InBNP (Cm)

InBNP was derived from InGaNSb (Cm; itself made from InSb by substitution) by replacing Ga by B, then replacing Sb by P.

How was it computed?
Structure relaxed by PBE+D3(BJ) in the program VASP.

Computing times, on virtual CPUs of a shared server
Method | k-points | One run
PBE+D3(BJ) (VASP) | 11×11×7 | 1.9 min on 1 CPU
One run is the wall time to compute the 4-atom cell from scratch, at fixed geometry with those k-points, plus any analysis of its bands, orbitals and charges, which differs between methods.

A machine-learned potential finds that this structure, once disturbed, distorts and gains at least 168 meV per atom. The density of states is a broadened average over interpolated bands, and can be 20% or more from the value at the Fermi level itself. The formation energy's elemental references include orthorhombic P. The Fermi velocity is from interpolated bands, which at times puts it 10 to 20% too low.

Where are the atoms?
data_InBNP
_symmetry_space_group_name_H-M 'Cm'
_symmetry_Int_Tables_number 8
_cell_length_a 4.142
_cell_length_b 6.128
_cell_length_c 5.334
_cell_angle_alpha 90
_cell_angle_beta 108.4
_cell_angle_gamma 90
loop_
_atom_site_label
_atom_site_fract_x
_atom_site_fract_y
_atom_site_fract_z
N1 0.0987 0 0.5975
B1 0.4302 0 0.6136
In1 0.5814 0 0.2139
P1 0.8897 0 0.825

What does the calculation predict?
Method | Formation energy (eV/atom) | Volume per atom (Å³) | Density of states at E_F (states/eV per atom) | Mean Fermi velocity (10⁵ m/s)
PBE+D3(BJ) | 0.280 | 16.06 | 0.33 | 4.8

It has no band gap in PBE+D3(BJ).

What is known of its stability?
In PBE+D3(BJ) it is unstable against its elements.